Relaxed structures: SbSO

In SbSO, every S atom was replaced by Se or Te. Each began in the structure of SbSO, and the atoms and the lattice relaxed within its symmetry.

SbSO (I4/mmm), unstable to distortion according to a learned potential, relaxed in TM (VASP):
{"group": "I4/mmm", "cell": {"a": 3.817, "c": 14.044}, "sites": [["O", "4d", 0, 0.5, 0.25], ["S", "4e", 0, 0, 0.4268], ["Sb", "4e", 0, 0, 0.1623]]}

SbSeO (I4/mmm), unstable to distortion according to a learned potential, relaxed in r2SCAN (VASP):
{"group": "I4/mmm", "cell": {"a": 3.874, "c": 15.296}, "sites": [["O", "4d", 0, 0.5, 0.25], ["Sb", "4e", 0, 0, 0.1704], ["Se", "4e", 0, 0, 0.4235]]}

SbSeO (I4/mmm), unstable to distortion according to a learned potential, relaxed in PBEsol (VASP):
{"group": "I4/mmm", "cell": {"a": 3.858, "c": 15.14}, "sites": [["O", "4d", 0, 0.5, 0.25], ["Sb", "4e", 0, 0, 0.1693], ["Se", "4e", 0, 0, 0.4222]]}

SbSeO (I4/mmm), unstable to distortion according to a learned potential, relaxed in TM (VASP):
{"group": "I4/mmm", "cell": {"a": 3.871, "c": 15.062}, "sites": [["O", "4d", 0, 0.5, 0.25], ["Sb", "4e", 0, 0, 0.1692], ["Se", "4e", 0, 0, 0.422]]}

SbTeO (I4/mmm), unstable to distortion according to a learned potential, relaxed in r2SCAN (VASP):
{"group": "I4/mmm", "cell": {"a": 3.963, "c": 16.876}, "sites": [["O", "4d", 0, 0.5, 0.25], ["Sb", "4e", 0, 0, 0.1797], ["Te", "4e", 0, 0, 0.4188]]}

SbTeO (I4/mmm), unstable to distortion according to a learned potential, relaxed in PBEsol (VASP):
{"group": "I4/mmm", "cell": {"a": 3.942, "c": 16.699}, "sites": [["O", "4d", 0, 0.5, 0.25], ["Sb", "4e", 0, 0, 0.1789], ["Te", "4e", 0, 0, 0.4177]]}

SbTeO (I4/mmm), unstable to distortion according to a learned potential, relaxed in TM (VASP):
{"group": "I4/mmm", "cell": {"a": 3.952, "c": 16.589}, "sites": [["O", "4d", 0, 0.5, 0.25], ["Sb", "4e", 0, 0, 0.1786], ["Te", "4e", 0, 0, 0.4174]]}

SbSeO (I4/mmm), held on the lattice of SbSO, relaxed in r2SCAN (VASP):
{"group": "I4/mmm", "cell": {"a": 3.817, "c": 14.3}, "sites": [["O", "4d", 0, 0.5, 0.25], ["Sb", "4e", 0, 0, 0.1656], ["Se", "4e", 0, 0, 0.4202]]}

SbSeO (I4/mmm), held on the lattice of SbSO, relaxed in PBEsol (VASP):
{"group": "I4/mmm", "cell": {"a": 3.803, "c": 14.136}, "sites": [["O", "4d", 0, 0.5, 0.25], ["Sb", "4e", 0, 0, 0.1643], ["Se", "4e", 0, 0, 0.4187]]}

SbSeO (I4/mmm), held on the lattice of SbSO, relaxed in TM (VASP):
{"group": "I4/mmm", "cell": {"a": 3.817, "c": 14.044}, "sites": [["O", "4d", 0, 0.5, 0.25], ["Sb", "4e", 0, 0, 0.1639], ["Se", "4e", 0, 0, 0.4184]]}
